Relaxed structures: W3MoS4Se4

Biaxial strain was applied to W3MoS4Se4 in the (0001) plane. Positive strain is tensile. The atoms and the rest of the lattice relaxed, so that the only stress is the imposed one.

W3MoS4Se4 (P3m1), relaxed in PBE+D3(BJ) (GPAW):
{"group": "P3m1", "cell": {"a": 3.212, "c": 24.866}, "sites": [["Mo", "1a", 0, 0, 0.3753], ["S", "1a", 0, 0, 0.5634], ["S", "1a", 0, 0, 0.6885], ["S", "1c", "2/3", "1/3", 0.3137], ["S", "1c", "2/3", "1/3", 0.8053], ["Se", "1a", 0, 0, 0.0579], ["Se", "1a", 0, 0, 0.1955], ["Se", "1c", "2/3", "1/3", 0.444], ["Se", "1c", "2/3", "1/3", 0.9365], ["W", "1a", 0, 0, 0.8673], ["W", "1c", "2/3", "1/3", 0.1267], ["W", "1c", "2/3", "1/3", 0.6259]]}

W3MoS4Se4 (P3m1), -1% biaxial strain in the (0001) plane, relaxed in PBE+D3(BJ) (GPAW):
{"group": "P3m1", "cell": {"a": 3.18, "c": 24.958}, "sites": [["Mo", "1a", 0, 0, 0.3753], ["S", "1a", 0, 0, 0.5632], ["S", "1a", 0, 0, 0.6887], ["S", "1c", "2/3", "1/3", 0.3135], ["S", "1c", "2/3", "1/3", 0.805], ["Se", "1a", 0, 0, 0.0577], ["Se", "1a", 0, 0, 0.1957], ["Se", "1c", "2/3", "1/3", 0.4443], ["Se", "1c", "2/3", "1/3", 0.9367], ["W", "1a", 0, 0, 0.8673], ["W", "1c", "2/3", "1/3", 0.1267], ["W", "1c", "2/3", "1/3", 0.626]]}

W3MoS4Se4 (P3m1), -2% biaxial strain in the (0001) plane, relaxed in PBE+D3(BJ) (GPAW):
{"group": "P3m1", "cell": {"a": 3.148, "c": 25.046}, "sites": [["Mo", "1a", 0, 0, 0.3753], ["S", "1a", 0, 0, 0.563], ["S", "1a", 0, 0, 0.689], ["S", "1c", "2/3", "1/3", 0.3133], ["S", "1c", "2/3", "1/3", 0.8047], ["Se", "1a", 0, 0, 0.0574], ["Se", "1a", 0, 0, 0.196], ["Se", "1c", "2/3", "1/3", 0.4445], ["Se", "1c", "2/3", "1/3", 0.937], ["W", "1a", 0, 0, 0.8673], ["W", "1c", "2/3", "1/3", 0.1267], ["W", "1c", "2/3", "1/3", 0.626]]}

W3MoS4Se4 (P3m1), -3% biaxial strain in the (0001) plane, relaxed in PBE+D3(BJ) (GPAW):
{"group": "P3m1", "cell": {"a": 3.116, "c": 25.142}, "sites": [["Mo", "1a", 0, 0, 0.3754], ["S", "1a", 0, 0, 0.5628], ["S", "1a", 0, 0, 0.6892], ["S", "1c", "2/3", "1/3", 0.3131], ["S", "1c", "2/3", "1/3", 0.8044], ["Se", "1a", 0, 0, 0.0571], ["Se", "1a", 0, 0, 0.1963], ["Se", "1c", "2/3", "1/3", 0.4448], ["Se", "1c", "2/3", "1/3", 0.9371], ["W", "1a", 0, 0, 0.8672], ["W", "1c", "2/3", "1/3", 0.1267], ["W", "1c", "2/3", "1/3", 0.626]]}

W3MoS4Se4 (P3m1), -3% biaxial strain in the (0001) plane, other dimensions held, relaxed in PBE+D3(BJ) (GPAW):
{"group": "P3m1", "cell": {"a": 3.116, "c": 24.866}, "sites": [["Mo", "1a", 0, 0, 0.3754], ["S", "1a", 0, 0, 0.5621], ["S", "1a", 0, 0, 0.6898], ["S", "1c", "2/3", "1/3", 0.3126], ["S", "1c", "2/3", "1/3", 0.8036], ["Se", "1a", 0, 0, 0.0565], ["Se", "1a", 0, 0, 0.197], ["Se", "1c", "2/3", "1/3", 0.4455], ["Se", "1c", "2/3", "1/3", 0.9377], ["W", "1a", 0, 0, 0.867], ["W", "1c", "2/3", "1/3", 0.1267], ["W", "1c", "2/3", "1/3", 0.6259]]}
